Relaxed structures: Ti2AlC

Films of Ti2AlC with (10-10) faces were cut to different thicknesses. Each has the bulk's composition, and bare surfaces. Indices refer to the conventional cell of the ordered crystal (P63/mmc). The in-plane lattice was held at the bulk's, and all atoms relaxed.

The (10-10) surface of Ti2AlC (P63/mmc), 5.3 Å film, relaxed in PBE (VASP):
16
Lattice="3.0666 0 0 0 13.7418 0 0 0 17.4261" pbc="T T F"
Al 0 10.306 5.891
Ti 0 1.778 7.129
Ti 0 5.093 7.129
C 1.533 0.46 7.387
C 1.533 6.411 7.387
Ti 0 7.816 7.888
Ti 0 12.797 7.888
Al 1.533 10.306 8.132
Al 0 3.435 9.294
Ti 1.533 0.945 9.538
Ti 1.533 5.926 9.538
C 0 7.331 10.039
C 0 13.282 10.039
Ti 1.533 8.648 10.297
Ti 1.533 11.964 10.297
Al 1.533 3.435 11.535

The (10-10) surface of Ti2AlC (P63/mmc), 8.0 Å film, relaxed in PBE (VASP):
24
Lattice="3.0666 0 0 0 13.7418 0 0 0 20.0818" pbc="T T F"
Al 0 10.306 6.594
Ti 0 1.622 6.805
Ti 0 5.249 6.805
C 1.533 0.37 7.308
C 1.533 6.501 7.308
Ti 0 7.788 8.096
Ti 0 12.824 8.096
Al 0 3.435 8.816
Al 1.533 10.306 8.89
Ti 1.533 1.211 9.324
Ti 1.533 5.659 9.324
C 0 0 10.041
C 0 6.871 10.041
Ti 1.533 8.082 10.758
Ti 1.533 12.53 10.758
Al 1.533 3.435 11.192
Al 0 10.306 11.265
Ti 0 0.917 11.986
Ti 0 5.954 11.986
C 1.533 7.241 12.773
C 1.533 13.372 12.773
Ti 0 8.492 13.277
Ti 0 12.12 13.277
Al 0 3.435 13.488

The (10-10) surface of Ti2AlC (P63/mmc), 10.6 Å film, relaxed in PBE (VASP):
32
Lattice="3.0666 0 0 0 13.7418 0 0 0 22.7375" pbc="T T F"
Ti 0 1.534 6.736
Ti 0 5.337 6.736
Al 0 10.306 6.783
C 1.533 0.307 7.284
C 1.533 6.564 7.284
Ti 0 7.815 8.132
Ti 0 12.798 8.132
Al 0 3.435 8.687
Al 1.533 10.306 9.102
Ti 1.533 1.217 9.263
Ti 1.533 5.654 9.263
C 0 0.01 10.039
C 0 6.861 10.039
Ti 1.533 8.002 10.876
Ti 1.533 12.611 10.876
Al 1.533 3.435 11.112
Al 0 10.306 11.625
Ti 0 1.131 11.861
Ti 0 5.74 11.861
C 1.533 6.881 12.699
C 1.533 13.732 12.699
Ti 0 8.088 13.475
Ti 0 12.525 13.475
Al 0 3.435 13.636
Al 1.533 10.306 14.051
Ti 1.533 0.944 14.605
Ti 1.533 5.927 14.605
C 0 7.178 15.454
C 0 13.435 15.454
Al 1.533 3.435 15.955
Ti 1.533 8.405 16.002
Ti 1.533 12.208 16.002

The (10-10) surface of Ti2AlC (P63/mmc), 13.3 Å film, relaxed in PBE (VASP):
40
Lattice="3.0666 0 0 0 13.7418 0 0 0 25.3932" pbc="T T F"
Ti 0 1.482 6.733
Ti 0 5.389 6.733
Al 0 10.306 6.779
C 1.533 0.257 7.27
C 1.533 6.614 7.27
Ti 0 7.846 8.148
Ti 0 12.767 8.148
Al 0 3.435 8.656
Al 1.533 10.306 9.133
Ti 1.533 1.204 9.231
Ti 1.533 5.667 9.231
C 0 0.002 10.039
C 0 6.869 10.039
Ti 1.533 8.004 10.887
Ti 1.533 12.609 10.887
Al 1.533 3.435 11.067
Ti 0 1.147 11.837
Ti 0 5.723 11.837
Al 0 10.306 11.758
C 1.533 0 12.697
C 1.533 6.871 12.697
Al 0 3.435 13.635
Ti 0 8.018 13.557
Ti 0 12.594 13.557
Al 1.533 10.306 14.326
Ti 1.533 1.133 14.506
Ti 1.533 5.738 14.506
C 0 6.873 15.354
C 0 13.74 15.354
Ti 1.533 8.075 16.162
Ti 1.533 12.538 16.162
Al 1.533 3.435 16.26
Al 0 10.306 16.737
Ti 0 0.975 17.245
Ti 0 5.896 17.245
C 1.533 7.128 18.123
C 1.533 13.485 18.123
Al 0 3.435 18.614
Ti 0 8.353 18.66
Ti 0 12.26 18.66
